Relaxed structures: AgCuS

In strained AgCuS, one Cu atom in 8 was replaced by Mn or Co. All runs used one cell of 24 atoms, in which the atoms and the lattice normal to the strained plane relaxed.

AgCuS (Cmcm), under +1.5% of biaxial strain in the (001) plane, relaxed in PBE (VASP):
{"group": "Cmcm", "cell": {"a": 4.033, "b": 6.94, "c": 8.354}, "sites": [["Ag", "4a", 0, 0, 0], ["Cu", "4c", 0, 0.4811, 0.75], ["S", "4c", 0, 0.18, 0.25]]}

Mn substituting for Cu in AgCuS (Cmcm), under +1.5% of biaxial strain in the (001) plane, 1 in 8, spin-polarized, relaxed in PBE (VASP):
{"group": "Fmm2", "cell": {"a": 8.066, "b": 17.097, "c": 13.881}, "sites": [["Ag", "8c", 0, 0.1244, 0.3652], ["Ag", "8c", 0, 0.1265, 0.8834], ["Ag", "16e", 0.2243, 0.1286, 0.1309], ["Cu", "4a", 0, 0, 0.6182], ["Cu", "8b", 0.25, 0.25, 0.3698], ["Cu", "8c", 0, 0.2462, 0.619], ["Cu", "8d", 0.2461, 0, 0.8771], ["Mn", "4a", 0, 0, 0.1396], ["S", "4a", 0, 0, 0.4533], ["S", "4a", 0, 0, 0.9632], ["S", "8b", 0.25, 0.25, 0.0383], ["S", "8c", 0, 0.2463, 0.7891], ["S", "8d", 0.2374, 0, 0.7091]]}

Co substituting for Cu in AgCuS (Cmcm), under +1.5% of biaxial strain in the (001) plane, 1 in 8, spin-polarized, relaxed in PBE (VASP):
{"group": "Fmm2", "cell": {"a": 8.066, "b": 16.762, "c": 13.881}, "sites": [["Ag", "8c", 0, 0.1242, 0.3657], ["Ag", "8c", 0, 0.1253, 0.8846], ["Ag", "16e", 0.2271, 0.1255, 0.1244], ["Co", "4a", 0, 0, 0.1491], ["Cu", "4a", 0, 0, 0.6245], ["Cu", "8b", 0.25, 0.25, 0.366], ["Cu", "8c", 0, 0.2448, 0.6161], ["Cu", "8d", 0.2431, 0, 0.8826], ["S", "4a", 0, 0, 0.4583], ["S", "4a", 0, 0, 0.9742], ["S", "8b", 0.25, 0.25, 0.035], ["S", "8c", 0, 0.2457, 0.7859], ["S", "8d", 0.2428, 0, 0.7122]]}
